Relaxed structures: B4SbP3

One point defect at a time was put into B4SbP3: B vacancy; P-on-B antisite; P vacancy. The perfect cell has 32 atoms. Its lattice was held, and the atoms relaxed.

A neutral B vacancy in B4SbP3 (P-43m), 32-atom cell, spin-polarized, relaxed in PBE (GPAW):
{"group": "R3m", "cell": {"a": 13.376, "c": 8.191}, "sites": [["B", "9b", 0.0774, 0.1549, 0.6788], ["B", "9b", 0.1675, 0.335, 0.3178], ["B", "9b", 0.1718, 0.0859, 0.3286], ["B", "18c", 0.0122, 0.2601, 0.0092], ["P", "9b", 0.0886, 0.1771, 0.9288], ["P", "9b", 0.1627, 0.0813, 0.582], ["P", "18c", 0.0023, 0.2506, 0.2514], ["Sb", "3a", 0, 0, 0.1852], ["Sb", "9b", 0.1673, 0.3345, 0.5866]]}

A neutral P-on-B antisite in B4SbP3 (P-43m), 32-atom cell, relaxed in PBE (GPAW):
{"group": "R3m", "cell": {"a": 13.376, "c": 8.191}, "sites": [["B", "9b", 0.0792, 0.1584, 0.6707], ["B", "9b", 0.1667, 0.3334, 0.3168], ["B", "9b", 0.1792, 0.0896, 0.3395], ["B", "18c", 0.0113, 0.2605, 0.0071], ["P", "3a", 0, 0, 0.9703], ["P", "9b", 0.0964, 0.1929, 0.9104], ["P", "9b", 0.1667, 0.0834, 0.5857], ["P", "18c", 0.0022, 0.2508, 0.251], ["Sb", "3a", 0, 0, 0.2658], ["Sb", "9b", 0.1679, 0.3359, 0.582]]}

A neutral P vacancy in B4SbP3 (P-43m), 32-atom cell, spin-polarized, relaxed in PBE (GPAW):
{"group": "I-42m", "cell": {"a": 9.458, "c": 9.458}, "sites": [["B", "8i", 0.1198, 0.1198, 0.1571], ["B", "8i", 0.1217, 0.1217, 0.6261], ["B", "16j", 0.1133, 0.3808, 0.8686], ["P", "2b", 0, 0, 0.5], ["P", "4c", 0, 0.5, 0], ["P", "16j", 0.001, 0.2509, 0.7427], ["Sb", "8i", 0.2384, 0.2384, 0.9997]]}
